Orthorhombic Cu5CoSn2 from first principles

This crystal was modelled from Cu5NiSn2 (Pmm2; itself made from Cu3Sn by substitution) by replacing Ni by Co.

Method
PBE: plane-wave DFT (our DFT code), gave the structure
MACE-MPA-0: machine-learned potential, relaxed for itself

Computing times, on virtual CPUs of a shared Intel Xeon (Granite Rapids) server
Method | k-points | One run
PBE (our DFT code) | 9×7×8 | 4 min on 1 CPU
r2SCAN (our DFT code) | 9×7×8 | 6.5 min on 2 CPUs
MACE-MPA-0 | n/a | under 1 s on 1 CPU
One run is the wall time to compute the 8-atom cell from scratch, at fixed geometry with those k-points, plus any analysis of its bands, orbitals and charges, which differs between methods.

The density of states is a broadened average over interpolated bands, and can be 20% or more from the value at the Fermi level itself. The properties listed below are for a state with no moment on Co.

Properties
Method | Formation energy (eV/atom) | Volume per atom (Å³) | Bulk modulus (GPa) | Density of states at E_F (states/eV per atom)
PBE | 0.062 | 14.20 | n/a | 0.56
MACE-MPA-0 | 0.042 | 14.07 | 117 | n/a

It has no band gap in PBE. Local-orbital BLYP in the program SIESTA disagrees on the volume per atom, giving 15.33 Å³.

Stability
At 0 K, MACE-MPA-0 finds no imaginary vibration in a supercell of 64 atoms. In PBE it is unstable against its elements.

Structure
data_Cu5CoSn2
_symmetry_space_group_name_H-M 'Pmm2'
_symmetry_Int_Tables_number 25
_cell_length_a 4.311
_cell_length_b 5.387
_cell_length_c 4.891
_cell_angle_alpha 90
_cell_angle_beta 90
_cell_angle_gamma 90
loop_
_atom_site_label
_atom_site_fract_x
_atom_site_fract_y
_atom_site_fract_z
Co1 0.5 0 0.3309
Cu1 0 0.243 0.1444
Cu2 0.5 0.2443 0.8499
Cu3 0 0.5 0.701
Sn1 0.5 0.5 0.3418
Sn2 0 0 0.6377